Relaxed structures from a DFT study of interstitial Ti in BAs (F-43m)

They can include metastable forms and reference structures, such as a clean host or a free molecule. Learned potentials proposed many of the starting structures, and made any amorphous part.

A periodic cell (As27B27Ti, charge +4), relaxed in r2SCAN:
55
Lattice="-7.1767 0 7.1767 0 7.1767 7.1767 -7.1767 7.1767 0" pbc="T T T"
B -2.376 2.374 0.045
B -4.825 4.823 0.045
B -7.188 7.187 0.045
B -2.386 0.037 2.391
B -4.795 2.406 2.412
B -0.04 2.385 2.386
B -7.162 4.813 2.386
B -2.406 4.793 2.412
B -4.816 7.161 2.39
As -3.601 3.6 3.595
As -5.983 5.979 3.604
As -8.395 8.396 3.606
B -4.833 0.036 4.841
B -7.167 2.368 4.84
B -2.413 2.412 4.794
B -9.539 4.825 4.822
B -4.789 4.787 4.794
B -0.034 4.83 4.84
B -7.188 7.188 4.755
B -2.368 7.161 4.842
B -4.836 9.55 4.821
As -5.987 3.605 5.982
As -8.355 6.024 6.019
As -3.606 5.98 5.986
As -10.771 8.394 5.985
As -6.022 8.353 6.019
As -8.391 10.77 5.982
B -4.826 2.379 7.169
B -7.187 4.77 7.183
B -2.376 4.818 7.17
B -9.606 7.189 7.184
B -4.771 7.186 7.183
B -7.19 9.605 7.183
As -10.778 10.775 8.234
As -8.39 3.611 8.391
As -10.767 5.987 8.393
As -6.025 6.026 8.351
As -8.352 8.349 8.352
As -13.17 8.384 8.397
As -3.611 8.388 8.393
As -5.988 10.764 8.39
As -8.385 13.168 8.397
B -4.834 4.827 9.524
B -9.544 9.547 9.523
B -7.189 7.187 9.602
As -8.39 5.985 10.772
As -10.764 8.231 10.787
As -5.988 8.39 10.772
As -13.319 10.789 10.782
Ti -10.776 10.776 10.797
As -8.236 10.763 10.781
As -10.789 13.319 10.787
As -8.374 8.37 13.195
As -13.18 13.18 13.194
As -10.776 10.776 13.337

A periodic cell (As27B27Ti, charge +2, atomic moments summing to 1.4 μB), relaxed in r2SCAN:
55
Lattice="-7.1767 0 7.1767 0 7.1767 7.1767 -7.1767 7.1767 0" pbc="T T T"
B -2.372 2.373 0.018
B -4.804 4.8 0.018
B -7.176 7.175 0.013
B -2.367 0.023 2.379
B -4.782 2.393 2.398
B -0.027 2.366 2.378
B -7.149 4.807 2.378
B -2.395 4.779 2.398
B -4.809 7.15 2.379
As -3.588 3.586 3.586
As -5.978 5.976 3.592
As -8.375 8.373 3.592
B -4.808 0.021 4.81
B -7.153 2.368 4.812
B -2.397 2.395 4.786
B -4.779 4.778 4.786
B -0.023 4.805 4.812
B -9.495 4.851 4.803
B -7.177 7.175 4.774
B -2.369 7.152 4.81
B -4.858 9.499 4.803
As -5.977 3.588 5.975
As -8.345 6.007 6.025
As -3.588 5.975 5.975
As -6.008 8.343 6.026
As -10.765 8.375 5.974
As -8.376 10.761 5.976
B -4.809 2.368 7.155
B -7.168 4.764 7.188
B -2.368 4.805 7.155
B -9.589 7.183 7.187
B -4.765 7.166 7.187
B -7.185 9.585 7.188
As -10.765 10.763 8.218
As -8.376 3.589 8.376
As -10.763 5.974 8.376
As -5.992 5.993 8.364
As -13.16 8.369 8.371
As -8.362 8.357 8.364
As -3.59 8.376 8.377
As -5.977 10.761 8.376
As -8.37 13.157 8.371
B -4.805 4.793 9.516
B -9.549 9.557 9.517
B -7.177 7.175 9.587
As -8.376 5.974 10.761
As -10.786 8.233 10.78
As -5.978 8.375 10.761
As -13.297 10.745 10.778
Ti -10.765 10.763 10.769
As -8.233 10.782 10.778
As -10.744 13.293 10.78
As -8.367 8.366 13.159
As -13.163 13.16 13.159
As -10.765 10.763 13.266

A periodic cell (As27B27Ti), relaxed in r2SCAN:
55
Lattice="-7.1767 0 7.1767 0 7.1767 7.1767 -7.1767 7.1767 0" pbc="T T T"
B -4.779 2.393 2.395
B -0.027 2.357 2.377
B -7.152 4.814 2.382
B -2.397 4.78 2.395
B -9.534 7.194 2.382
B -4.82 7.152 2.376
As -3.588 3.587 3.59
As -5.989 5.991 3.592
As -8.364 8.36 3.592
B -4.787 0.007 4.789
B -7.158 2.389 4.797
B -4.784 4.786 4.789
B -0.021 4.785 4.796
B -9.444 4.894 4.811
B -7.172 7.179 4.812
B -2.389 7.163 4.79
B -4.903 9.461 4.788
B -9.568 9.564 4.789
As -5.982 3.588 5.981
As -3.583 5.983 5.979
As -10.77 8.366 5.977
As -8.371 10.762 5.982
As -8.339 6.009 6.055
As -6.004 8.353 6.051
B -4.809 2.367 7.148
B -9.56 2.389 7.177
B -7.155 4.772 7.213
B -2.371 4.803 7.15
B -9.584 7.195 7.21
B -4.767 7.159 7.209
B -7.196 9.58 7.213
B -4.792 11.96 7.177
As -10.769 10.763 8.193
As -8.376 3.579 8.373
As -10.774 5.975 8.371
As -5.965 5.97 8.4
As -13.167 8.363 8.354
As -8.388 8.383 8.401
As -3.577 8.374 8.374
As -5.976 10.771 8.375
As -8.365 13.16 8.358
B -9.581 9.606 9.528
B -11.969 11.904 9.527
B -7.177 7.176 9.587
Ti -10.763 10.764 10.748
As -8.376 5.977 10.764
As -10.846 8.241 10.789
As -5.976 8.373 10.764
As -13.295 10.701 10.78
As -8.242 10.832 10.791
As -10.681 13.274 10.796
As -8.377 8.377 13.134
As -13.154 13.147 13.134
As -10.755 10.772 13.198
B -7.178 7.173 14.34

A periodic cell (As27B27Ti, atomic moments summing to 1.3 μB), relaxed in r2SCAN:
55
Lattice="-7.1767 0 7.1767 0 7.1767 7.1767 -7.1767 7.1767 0" pbc="T T T"
B -2.377 2.381 0.023
B -4.799 4.791 0.022
B -7.176 7.174 0.006
B -2.374 0.015 2.383
B -4.783 2.392 2.401
B -0.021 2.373 2.382
B -7.158 4.799 2.384
B -2.394 4.781 2.401
B -4.803 7.158 2.384
As -3.588 3.586 3.589
As -5.982 5.981 3.584
As -8.371 8.368 3.584
B -4.794 0.012 4.807
B -7.162 2.384 4.809
B -9.511 4.837 4.827
B -4.784 4.783 4.788
B -7.176 7.175 4.782
B -2.383 7.161 4.806
B -4.844 9.519 4.824
B -9.569 9.566 4.788
B -7.193 11.966 4.808
As -5.983 3.587 5.98
As -8.351 5.999 6.009
As -3.586 5.981 5.979
As -10.768 8.369 5.979
As -6 8.352 6.007
As -8.37 10.763 5.98
B -4.805 2.373 7.149
B -2.372 4.799 7.149
B -7.168 4.776 7.194
B -9.58 7.181 7.192
B -4.773 7.168 7.193
B -7.183 9.575 7.193
As -10.763 10.761 8.208
As -8.372 3.585 8.375
As -10.769 5.977 8.376
As -5.978 5.981 8.38
As -13.161 8.371 8.366
As -8.372 8.368 8.378
As -3.584 8.373 8.376
As -5.982 10.765 8.376
As -8.37 13.155 8.366
B -4.79 4.767 9.507
B -9.565 9.576 9.504
B -7.176 7.175 9.59
Ti -10.767 10.766 10.745
As -8.372 5.978 10.771
As -10.788 8.254 10.773
As -5.981 8.372 10.772
As -13.286 10.738 10.771
As -8.252 10.786 10.774
As -10.736 13.277 10.777
As -8.374 8.374 13.156
As -13.156 13.151 13.155
As -10.763 10.764 13.26

A periodic cell (As27B27Ti, charge -2), relaxed in r2SCAN:
55
Lattice="-7.1767 0 7.1767 0 7.1767 7.1767 -7.1767 7.1767 0" pbc="T T T"
B -2.382 2.382 0.02
B -4.793 4.79 0.02
B -2.37 0.017 2.388
B -4.782 2.392 2.399
B -7.163 4.8 2.39
B -2.394 4.781 2.398
B -4.807 7.156 2.388
B -7.19 9.55 2.39
As -3.588 3.586 3.593
As -5.988 5.983 3.582
As -8.366 8.367 3.581
B -7.169 2.39 4.799
B -9.526 4.824 4.83
B -4.787 4.784 4.791
B -11.962 7.185 4.803
B -7.177 7.176 4.785
B -2.39 7.165 4.802
B -4.822 9.521 4.83
B -9.566 9.565 4.791
B -7.183 11.959 4.799
As -5.986 3.581 5.982
As -8.364 5.987 5.994
As -3.584 5.984 5.983
As -10.77 8.367 5.984
As -5.99 8.365 5.994
As -8.368 10.769 5.983
B -4.798 2.378 7.161
B -7.175 4.774 7.194
B -2.38 4.796 7.162
B -9.575 7.179 7.195
B -4.779 7.171 7.194
B -7.18 9.576 7.195
B -7.176 14.351 7.176
As -10.764 10.763 8.238
As -8.371 3.575 8.372
As -10.777 5.981 8.372
As -5.97 5.965 8.386
As -13.16 8.368 8.361
As -8.383 8.383 8.387
As -3.576 8.369 8.372
As -5.982 10.775 8.372
As -8.369 13.158 8.362
B -4.782 4.795 9.539
B -9.575 9.557 9.531
B -7.176 7.174 9.584
As -10.794 8.251 10.748
As -13.269 10.739 10.746
As -8.26 10.79 10.748
As -10.74 13.275 10.744
As -8.369 5.981 10.775
As -5.984 8.368 10.775
Ti -10.765 10.762 10.752
As -8.379 8.377 13.153
As -13.149 13.148 13.153
As -10.763 10.762 13.274

A periodic cell (As27B27Ti, charge -1, atomic moments summing to 0.6 μB), relaxed in r2SCAN:
55
Lattice="-7.1767 0 7.1767 0 7.1767 7.1767 -7.1767 7.1767 0" pbc="T T T"
B -2.383 2.388 0.01
B -4.793 4.785 0.01
B -4.781 2.393 2.397
B -0.022 2.364 2.383
B -7.156 4.808 2.386
B -2.396 4.78 2.397
B -9.541 7.193 2.386
B -4.812 7.154 2.382
As -3.588 3.587 3.592
As -5.987 5.988 3.587
As -8.367 8.362 3.587
B -7.162 2.391 4.8
B -4.785 4.786 4.791
B -9.482 4.862 4.817
B -11.963 7.184 4.796
B -7.173 7.179 4.8
B -2.389 7.164 4.797
B -4.867 9.488 4.8
B -9.568 9.564 4.791
B -7.192 11.959 4.8
As -5.983 3.585 5.983
As -8.349 5.998 6.024
As -3.581 5.983 5.981
As -10.771 8.366 5.98
As -5.997 8.36 6.022
As -8.371 10.765 5.983
B -4.802 2.373 7.156
B -7.162 4.775 7.205
B -2.376 4.799 7.157
B -9.579 7.186 7.202
B -4.772 7.165 7.201
B -7.189 9.577 7.204
As -10.767 10.762 8.217
As -8.373 3.578 8.372
As -10.776 5.977 8.371
As -5.968 5.971 8.392
As -13.163 8.366 8.359
As -8.385 8.381 8.393
As -3.577 8.373 8.373
As -5.98 10.772 8.373
As -8.368 13.158 8.361
B -4.8 4.75 9.53
B -9.567 9.588 9.532
B -7.177 7.175 9.588
Ti -10.766 10.763 10.742
As -8.373 5.978 10.77
As -10.822 8.246 10.771
As -5.979 8.371 10.77
As -13.287 10.718 10.762
As -8.248 10.812 10.769
As -10.705 13.273 10.778
As -8.378 8.378 13.143
As -13.153 13.147 13.143
As -10.757 10.771 13.231
B -7.177 7.174 14.347

A periodic cell (As27B27Ti, charge +1, atomic moments summing to 0.7 μB), relaxed in r2SCAN:
55
Lattice="-7.1767 0 7.1767 0 7.1767 7.1767 -7.1767 7.1767 0" pbc="T T T"
B -2.377 2.382 0.013
B -4.799 4.791 0.014
B -7.177 7.175 0.006
B -2.369 0.016 2.382
B -4.781 2.393 2.399
B -0.025 2.369 2.381
B -7.152 4.804 2.381
B -2.395 4.78 2.399
B -4.807 7.157 2.382
As -3.588 3.586 3.586
As -5.981 5.982 3.591
As -8.372 8.368 3.591
B -4.8 0.014 4.804
B -7.156 2.378 4.809
B -2.395 2.392 4.786
B -4.781 4.781 4.786
B -0.02 4.795 4.809
B -9.478 4.859 4.809
B -7.177 7.175 4.786
B -2.377 7.159 4.803
B -4.875 9.49 4.809
As -5.981 3.589 5.976
As -8.343 6.01 6.034
As -3.586 5.979 5.975
As -6.01 8.34 6.034
As -10.768 8.37 5.975
As -8.372 10.761 5.976
B -4.811 2.367 7.144
B -2.365 4.806 7.144
B -7.163 4.769 7.198
B -9.587 7.189 7.197
B -4.766 7.161 7.197
B -7.19 9.581 7.198
As -10.765 10.763 8.182
As -8.376 3.587 8.377
As -10.767 5.975 8.377
As -5.979 5.981 8.382
As -13.162 8.369 8.367
As -8.374 8.369 8.382
As -3.586 8.375 8.377
As -5.978 10.763 8.377
As -8.368 13.157 8.367
B -4.778 4.749 9.501
B -9.576 9.601 9.501
B -7.177 7.175 9.588
As -8.375 5.975 10.764
As -10.808 8.245 10.796
As -5.979 8.374 10.764
As -13.292 10.725 10.793
Ti -10.765 10.763 10.751
As -8.238 10.802 10.793
As -10.722 13.281 10.795
As -8.371 8.371 13.152
As -10.765 10.763 13.233
As -13.159 13.154 13.152

A periodic cell (As27B27Ti, charge +1, atomic moments summing to 2.1 μB), relaxed in r2SCAN:
55
Lattice="-7.1767 0 7.1767 0 7.1767 7.1767 -7.1767 7.1767 0" pbc="T T T"
B -2.372 2.371 0.03
B -4.804 4.802 0.03
B -7.176 7.175 0.012
B -2.372 0.022 2.382
B -4.783 2.392 2.401
B -0.021 2.372 2.382
B -7.156 4.801 2.382
B -2.394 4.78 2.401
B -4.804 7.151 2.382
As -3.588 3.586 3.588
As -5.98 5.977 3.587
As -8.373 8.373 3.587
B -4.803 0.02 4.812
B -7.158 2.373 4.811
B -2.394 2.393 4.787
B -9.525 4.828 4.828
B -4.783 4.78 4.787
B -0.019 4.8 4.811
B -7.177 7.175 4.775
B -2.374 7.153 4.812
B -4.828 9.522 4.828
As -5.979 3.586 5.977
As -8.352 5.998 5.999
As -3.589 5.976 5.978
As -10.764 8.374 5.978
As -6.001 8.352 5.999
As -8.374 10.763 5.977
B -4.803 2.373 7.159
B -7.176 4.769 7.182
B -2.373 4.801 7.158
B -9.581 7.175 7.182
B -4.772 7.174 7.182
B -7.177 9.58 7.182
As -10.765 10.763 8.241
As -8.373 3.586 8.376
As -10.766 5.977 8.376
As -5.995 5.993 8.355
As -13.158 8.37 8.372
As -8.358 8.357 8.355
As -3.588 8.372 8.376
As -5.98 10.764 8.376
As -8.372 13.156 8.372
B -4.818 4.82 9.521
B -9.535 9.53 9.521
B -7.177 7.175 9.585
As -8.373 5.977 10.766
As -10.767 8.242 10.76
As -5.98 8.373 10.766
As -13.282 10.762 10.759
Ti -10.765 10.763 10.763
As -8.248 10.765 10.759
As -10.763 13.285 10.76
As -8.371 8.369 13.162
As -13.158 13.157 13.162
As -10.765 10.763 13.293

A periodic cell (As27B27Ti, charge +3, atomic moments summing to 0.7 μB), relaxed in r2SCAN:
55
Lattice="-7.1767 0 7.1767 0 7.1767 7.1767 -7.1767 7.1767 0" pbc="T T T"
B -2.381 2.382 0.04
B -4.82 4.816 0.039
B -7.189 7.187 0.037
B -2.388 0.033 2.39
B -4.795 2.406 2.412
B -0.039 2.385 2.388
B -7.162 4.813 2.387
B -2.406 4.793 2.413
B -4.813 7.165 2.39
As -3.6 3.599 3.595
As -5.984 5.984 3.603
As -8.394 8.391 3.603
B -4.825 0.033 4.836
B -7.167 2.375 4.837
B -2.411 2.41 4.795
B -9.524 4.841 4.821
B -4.79 4.788 4.795
B -0.034 4.823 4.837
B -7.189 7.187 4.765
B -2.376 7.165 4.836
B -4.853 9.533 4.821
As -5.987 3.603 5.985
As -8.352 6.026 6.026
As -3.605 5.983 5.986
As -6.025 8.349 6.026
As -10.773 8.392 5.986
As -8.391 10.771 5.986
B -4.824 2.379 7.165
B -7.184 4.774 7.191
B -2.377 4.819 7.165
B -9.603 7.192 7.191
B -4.775 7.182 7.191
B -7.194 9.601 7.191
As -10.777 10.775 8.222
As -8.389 3.608 8.39
As -10.769 5.986 8.39
As -6.016 6.018 8.367
As -13.171 8.384 8.391
As -8.361 8.357 8.367
As -3.608 8.389 8.391
As -5.989 10.767 8.389
As -8.384 13.168 8.391
B -4.816 4.803 9.515
B -9.562 9.572 9.515
B -7.189 7.187 9.604
As -8.389 5.986 10.775
As -10.779 8.242 10.797
As -5.989 8.389 10.774
As -13.314 10.772 10.795
Ti -10.777 10.776 10.792
As -8.24 10.779 10.794
As -10.775 13.309 10.797
As -8.377 8.375 13.186
As -13.177 13.176 13.186
As -10.777 10.775 13.306

A periodic cell (As64B64Ti, charge -1, atomic moments summing to 0.6 μB), relaxed in r2SCAN:
129
Lattice="-9.5689 0 9.5689 0 9.5689 9.5689 -9.5689 9.5689 0" pbc="T T T"
B -4.782 4.767 0.017
B -2.387 0.003 2.382
B -2.393 4.783 2.389
B -4.788 7.175 2.388
B -7.179 9.564 2.39
As -3.587 3.587 3.583
As -5.982 5.982 3.586
As -8.376 8.373 3.582
As -10.761 10.769 3.581
B -11.919 7.205 4.747
B -4.76 0.04 4.756
B -7.173 2.39 4.782
B -2.387 2.393 4.782
B -9.569 4.787 4.78
B -4.784 4.782 4.78
B -0.02 4.765 4.778
B -7.179 7.176 4.781
B -2.392 7.173 4.785
B -9.564 9.569 4.78
B -4.789 9.567 4.785
B -7.195 11.941 4.774
As -5.978 3.589 5.978
As -8.371 5.983 5.978
As -3.589 5.979 5.98
As -10.756 8.386 5.967
As -5.984 8.372 5.98
As -13.145 10.776 5.969
As -8.383 10.758 5.973
As -10.771 13.148 5.976
B -14.31 7.225 7.134
B -7.192 0.033 7.189
B -4.783 2.388 7.173
B -11.929 4.77 7.181
B -7.175 4.782 7.174
B -9.571 7.178 7.17
B -4.784 7.175 7.175
B -0.021 7.181 7.196
B -11.968 9.56 7.168
B -7.179 9.569 7.173
B -2.394 9.565 7.175
B -9.585 11.941 7.175
B -4.778 11.941 7.189
B -11.959 14.351 7.176
B -7.256 14.28 7.252
As -8.372 3.588 8.37
As -10.757 5.977 8.374
As -5.979 5.981 8.37
As -13.162 8.368 8.369
As -8.373 8.373 8.369
As -3.587 8.373 8.372
As -15.555 10.773 8.377
As -10.779 10.754 8.37
As -5.979 10.758 8.377
As -8.41 13.121 8.404
As -13.159 13.159 8.369
As -10.772 15.553 8.382
B -9.566 4.783 9.563
B -4.782 4.785 9.569
B -11.959 7.167 9.567
B -7.173 7.176 9.568
B -14.365 9.563 9.565
B -9.571 9.563 9.569
B -4.783 9.57 9.56
B -7.177 11.943 9.581
B -16.743 11.959 9.566
B -11.968 11.957 9.568
B -9.586 14.348 9.583
B -11.956 16.74 9.563
B -7.2 16.75 9.586
As -10.765 3.591 10.758
As -13.157 5.979 10.765
As -8.378 5.977 10.754
As -15.558 8.375 10.764
As -10.765 8.364 10.765
As -5.971 8.386 10.751
As -17.943 10.765 10.761
As -13.165 10.76 10.76
As -8.372 10.755 10.775
As -3.586 10.77 10.755
As -15.554 13.149 10.753
As -10.777 13.156 10.774
As -5.981 13.151 10.769
As -13.142 15.559 10.752
As -8.385 15.553 10.768
As -10.761 17.943 10.758
B -7.186 4.768 11.926
B -4.752 7.204 11.916
B -9.564 2.395 11.957
B -9.568 7.165 11.96
B -11.963 9.564 11.96
B -7.17 9.56 11.965
B -14.363 11.953 11.957
B -9.571 11.957 11.964
B -4.784 11.963 11.953
B -11.968 14.354 11.965
B -7.179 14.353 11.958
B -9.566 16.74 11.953
As -15.521 15.561 12.988
As -5.974 10.776 13.141
As -10.756 15.559 13.137
As -13.149 17.957 13.143
As -10.769 5.976 13.153
As -13.16 8.372 13.157
As -8.371 8.368 13.162
As -15.557 10.759 13.151
As -10.762 10.759 13.162
As -13.155 13.144 13.153
As -17.938 13.164 13.153
As -8.373 13.158 13.156
B -7.148 7.222 14.323
B -14.287 14.381 14.28
B -9.568 9.563 14.362
B -11.959 11.952 14.359
As -8.38 10.774 15.549
As -10.757 13.15 15.549
Ti -15.539 15.563 15.534
As -12.994 15.57 15.518
As -15.542 18.109 15.538
As -10.77 8.374 15.553
As -13.155 10.759 15.552
As -15.595 13.057 15.586
As -18.055 15.516 15.593
B -9.568 11.961 16.74
As -10.764 10.766 17.936
As -13.159 13.167 17.93
As -17.939 17.945 17.935
As -15.604 15.513 18.048
B -9.566 9.565 19.13
B -11.963 11.965 19.126

A periodic cell (As64B64Ti, charge +2, atomic moments summing to 1.4 μB), relaxed in r2SCAN:
129
Lattice="-9.5689 0 9.5689 0 9.5689 9.5689 -9.5689 9.5689 0" pbc="T T T"
B -0.006 0.007 0
B -4.765 4.76 0.026
B -7.203 7.197 0.027
B -2.384 0.01 2.379
B -4.776 2.396 2.386
B -7.175 4.787 2.393
B -2.393 4.778 2.388
B -9.568 7.185 2.388
B -4.788 7.175 2.393
B -7.186 9.568 2.39
As -3.589 3.591 3.585
As -5.981 5.98 3.59
As -8.371 8.37 3.588
As -10.762 10.768 3.582
B -4.752 0.047 4.748
B -11.916 7.209 4.748
B -7.174 2.397 4.782
B -2.39 2.395 4.772
B -9.564 4.786 4.783
B -4.785 4.784 4.78
B -0.031 4.759 4.76
B -7.177 7.176 4.782
B -2.397 7.174 4.783
B -9.567 9.572 4.772
B -4.787 9.564 4.784
B -7.202 11.929 4.758
As -5.98 3.593 5.976
As -8.369 5.98 5.977
As -3.594 5.979 5.976
As -10.745 8.385 5.975
As -5.981 8.367 5.977
As -8.383 10.748 5.978
As -13.144 10.785 5.976
As -10.782 13.146 5.979
B -7.203 0.042 7.2
B -9.567 2.395 7.178
B -4.786 2.398 7.17
B -11.92 4.759 7.199
B -7.175 4.786 7.171
B -2.398 4.785 7.171
B -14.293 7.24 7.178
B -9.564 7.175 7.17
B -4.785 7.175 7.172
B -0.031 7.196 7.198
B -11.957 9.572 7.16
B -7.176 9.563 7.171
B -2.393 9.568 7.18
B -9.584 11.945 7.164
B -4.764 11.93 7.196
B -7.253 14.281 7.245
As -8.37 3.592 8.366
As -10.747 5.98 8.378
As -5.98 5.98 8.365
As -13.134 8.396 8.399
As -8.37 8.369 8.367
As -3.592 8.37 8.366
As -5.982 10.748 8.378
As -15.548 10.782 8.38
As -10.772 10.757 8.376
As -8.422 13.108 8.418
As -13.16 13.158 8.367
As -10.782 15.546 8.38
B -11.956 2.39 9.567
B -7.182 2.396 9.563
B -9.567 4.779 9.563
B -4.786 4.786 9.56
B -11.955 7.164 9.572
B -7.173 7.175 9.56
B -2.393 7.183 9.562
B -14.366 9.575 9.573
B -9.567 9.562 9.564
B -4.776 9.571 9.562
B -7.167 11.945 9.579
B -11.967 11.962 9.563
B -9.584 14.362 9.58
As -8.381 5.981 10.744
As -5.979 8.385 10.742
As -15.548 13.146 10.746
As -13.146 15.549 10.744
As -10.764 3.589 10.758
As -13.152 5.981 10.775
As -15.549 8.38 10.776
As -10.768 8.373 10.763
As -17.939 10.767 10.759
As -13.156 10.762 10.763
As -8.379 10.758 10.768
As -3.587 10.768 10.757
As -10.771 13.15 10.766
As -5.983 13.147 10.777
As -8.385 15.547 10.778
As -10.764 17.94 10.759
B -9.572 2.389 11.95
B -7.203 4.758 11.915
B -4.753 7.208 11.912
B -9.576 7.164 11.95
B -11.965 9.565 11.962
B -7.165 9.572 11.955
B -14.363 11.953 11.951
B -9.567 11.963 11.963
B -11.956 14.364 11.953
As -15.545 15.551 12.989
As -10.779 5.98 13.147
As -8.403 8.395 13.132
As -15.548 10.749 13.146
As -5.979 10.785 13.14
As -13.135 13.13 13.132
As -17.946 13.152 13.145
As -10.747 15.549 13.142
As -13.145 17.954 13.14
As -13.16 8.369 13.156
As -10.766 10.763 13.153
As -8.371 13.159 13.155
B -7.185 7.235 14.292
B -14.295 14.348 14.288
B -9.576 9.576 14.362
B -11.955 11.954 14.361
As -10.779 8.378 15.545
As -13.15 10.751 15.544
As -8.383 10.782 15.545
As -10.75 13.147 15.545
Ti -15.552 15.549 15.547
As -12.992 15.555 15.541
As -15.542 18.109 15.543
As -15.575 13.026 15.569
As -18.072 15.52 15.573
As -10.765 10.767 17.935
As -13.151 13.153 17.941
As -17.948 17.95 17.943
As -15.578 15.522 18.067

A periodic cell (As64B64Ti), relaxed in r2SCAN:
129
Lattice="-9.5689 0 9.5689 0 9.5689 9.5689 -9.5689 9.5689 0" pbc="T T T"
B -2.379 0.014 2.373
B -4.78 2.398 2.38
B -2.393 4.781 2.387
B -4.788 7.173 2.389
B -7.18 9.567 2.389
As -3.586 3.588 3.582
As -5.983 5.977 3.584
As -8.374 8.373 3.584
As -10.757 10.773 3.579
B -4.742 0.057 4.736
B -11.906 7.215 4.74
B -2.386 2.397 4.777
B -9.566 4.787 4.779
B -4.783 4.784 4.778
B -0.021 4.759 4.776
B -7.177 7.176 4.779
B -2.393 7.172 4.783
B -9.565 9.576 4.777
B -4.788 9.567 4.784
B -7.202 11.941 4.777
As -5.978 3.589 5.973
As -8.37 5.981 5.976
As -3.59 5.978 5.977
As -10.748 8.389 5.969
As -5.983 8.37 5.978
As -13.139 10.78 5.969
As -8.386 10.754 5.979
As -10.775 13.143 5.978
B -14.27 7.261 7.086
B -7.186 0.035 7.184
B -9.566 2.396 7.171
B -4.783 2.392 7.169
B -11.925 4.774 7.185
B -7.174 4.785 7.17
B -2.393 4.782 7.173
B -9.568 7.177 7.17
B -4.784 7.176 7.173
B -0.019 7.176 7.194
B -11.969 9.561 7.17
B -7.179 9.568 7.174
B -2.393 9.568 7.175
B -9.599 11.931 7.179
B -4.783 11.943 7.194
B -7.303 14.229 7.286
As -8.37 3.59 8.367
As -10.754 5.977 8.377
As -5.98 5.981 8.367
As -13.158 8.369 8.381
As -8.372 8.369 8.368
As -3.589 8.373 8.369
As -10.784 10.745 8.377
As -15.551 10.774 8.376
As -5.984 10.755 8.38
As -8.439 13.087 8.436
As -13.16 13.155 8.368
As -10.776 15.546 8.382
B -7.175 2.394 9.562
B -9.566 4.785 9.561
B -4.784 4.786 9.563
B -11.961 7.163 9.57
B -7.174 7.177 9.564
B -2.388 7.178 9.56
B -14.367 9.566 9.568
B -9.573 9.557 9.571
B -4.782 9.575 9.558
B -7.181 11.931 9.595
B -11.974 11.954 9.571
B -9.598 14.346 9.592
B -4.782 14.33 9.582
B -7.2 16.743 9.58
As -8.38 5.977 10.749
As -5.973 8.39 10.744
As -3.584 10.774 10.75
As -13.142 15.555 10.745
As -10.762 3.591 10.756
As -13.16 5.975 10.767
As -15.557 8.367 10.765
As -10.77 8.362 10.768
As -8.38 10.745 10.78
As -17.938 10.767 10.758
As -13.169 10.758 10.767
As -15.551 13.148 10.752
As -10.783 13.148 10.778
As -5.983 13.144 10.77
As -8.387 15.546 10.77
As -10.757 17.944 10.751
B -7.191 4.77 11.918
B -4.747 7.215 11.901
B -9.563 2.399 11.952
B -9.569 7.163 11.96
B -11.966 9.564 11.963
B -7.172 9.56 11.966
B -14.364 11.96 11.962
B -9.575 11.954 11.969
B -11.967 14.358 11.963
B -7.179 14.351 11.956
B -9.565 16.748 11.95
As -15.524 15.565 12.971
As -5.972 10.782 13.133
As -10.748 15.555 13.136
As -13.136 17.958 13.13
As -10.77 5.974 13.154
As -13.162 8.368 13.157
As -8.38 8.368 13.159
As -15.555 10.759 13.156
As -10.771 10.759 13.165
As -17.936 13.161 13.15
As -13.16 13.153 13.158
As -8.373 13.155 13.154
B -7.105 7.241 14.285
B -7.173 11.961 14.347
B -14.287 14.432 14.272
B -9.571 9.566 14.363
B -11.964 11.96 14.362
As -8.379 10.775 15.547
As -10.756 13.151 15.547
As -12.98 15.58 15.525
As -15.513 18.122 15.524
As -10.77 8.368 15.551
As -13.16 10.76 15.551
As -15.628 13.056 15.619
As -18.044 15.466 15.62
Ti -15.557 15.546 15.551
As -10.763 10.768 17.932
As -13.156 13.163 17.928
As -17.936 17.941 17.93
As -15.625 15.469 18.031
B -9.563 9.572 19.126
B -11.958 11.969 19.125
